Relaxed structures: V2NiAu

One point defect at a time was put into V2NiAu: Ni vacancy; V-on-Au antisite. The perfect cell has 32 atoms. Its lattice was held, and the atoms relaxed.

V2NiAu (P4/mmm), relaxed in r2SCAN+rVV10:
{"group": "P4/mmm", "cell": {"a": 3.626, "c": 4.003}, "sites": [["Au", "1c", 0.5, 0.5, 0], ["Ni", "1a", 0, 0, 0], ["V", "2e", 0, 0.5, 0.5]]}

A neutral Ni vacancy in V2NiAu (P4/mmm), 32-atom cell, relaxed in r2SCAN:
{"group": "I4/mmm", "cell": {"a": 10.292, "c": 8.029}, "sites": [["Au", "8i", 0, 0.2444, 0], ["Au", "8j", 0, 0.2503, 0.5], ["Ni", "2b", 0, 0, 0.5], ["Ni", "4c", 0, 0.5, 0], ["Ni", "8h", 0.2487, 0.2487, 0], ["V", "16k", 0.1245, 0.3755, 0.25], ["V", "16m", 0.1262, 0.1262, 0.251]]}

A neutral Ni vacancy in V2NiAu (P4/mmm), 32-atom cell, relaxed in PBEsol:
{"group": "I4/mmm", "cell": {"a": 10.245, "c": 7.967}, "sites": [["Au", "8i", 0, 0.2444, 0], ["Au", "8j", 0, 0.2504, 0.5], ["Ni", "2b", 0, 0, 0.5], ["Ni", "4c", 0, 0.5, 0], ["Ni", "8h", 0.2489, 0.2489, 0], ["V", "16k", 0.1245, 0.3755, 0.25], ["V", "16m", 0.1259, 0.1259, 0.251]]}

A neutral Ni vacancy in V2NiAu (P4/mmm), 32-atom cell, relaxed in r2SCAN+rVV10:
{"group": "I4/mmm", "cell": {"a": 10.256, "c": 8.006}, "sites": [["Au", "8i", 0, 0.2444, 0], ["Au", "8j", 0, 0.2503, 0.5], ["Ni", "2b", 0, 0, 0.5], ["Ni", "4c", 0, 0.5, 0], ["Ni", "8h", 0.2488, 0.2488, 0], ["V", "16k", 0.1245, 0.3755, 0.25], ["V", "16m", 0.126, 0.126, 0.2509]]}

A neutral V-on-Au antisite in V2NiAu (P4/mmm), 32-atom cell, relaxed in r2SCAN:
{"group": "I4/mmm", "cell": {"a": 10.292, "c": 8.029}, "sites": [["Au", "2b", 0, 0, 0.5], ["Au", "4c", 0, 0.5, 0], ["Au", "8h", 0.2499, 0.2499, 0.5], ["Ni", "8i", 0, 0.2479, 0], ["Ni", "8j", 0, 0.2506, 0.5], ["V", "2a", 0, 0, 0], ["V", "16k", 0.1243, 0.3757, 0.25], ["V", "16m", 0.1223, 0.1223, 0.247]]}

A neutral V-on-Au antisite in V2NiAu (P4/mmm), 32-atom cell, relaxed in PBEsol:
{"group": "I4/mmm", "cell": {"a": 10.245, "c": 7.967}, "sites": [["Au", "2b", 0, 0, 0.5], ["Au", "4c", 0, 0.5, 0], ["Au", "8h", 0.2497, 0.2497, 0.5], ["Ni", "8i", 0, 0.2483, 0], ["Ni", "8j", 0, 0.2505, 0.5], ["V", "2a", 0, 0, 0], ["V", "16k", 0.1245, 0.3755, 0.25], ["V", "16m", 0.1224, 0.1224, 0.2467]]}

A neutral V-on-Au antisite in V2NiAu (P4/mmm), 32-atom cell, relaxed in r2SCAN+rVV10:
{"group": "I4/mmm", "cell": {"a": 10.256, "c": 8.006}, "sites": [["Au", "2b", 0, 0, 0.5], ["Au", "4c", 0, 0.5, 0], ["Au", "8h", 0.2499, 0.2499, 0.5], ["Ni", "8i", 0, 0.248, 0], ["Ni", "8j", 0, 0.2506, 0.5], ["V", "2a", 0, 0, 0], ["V", "16k", 0.1243, 0.3757, 0.25], ["V", "16m", 0.1224, 0.1224, 0.2472]]}
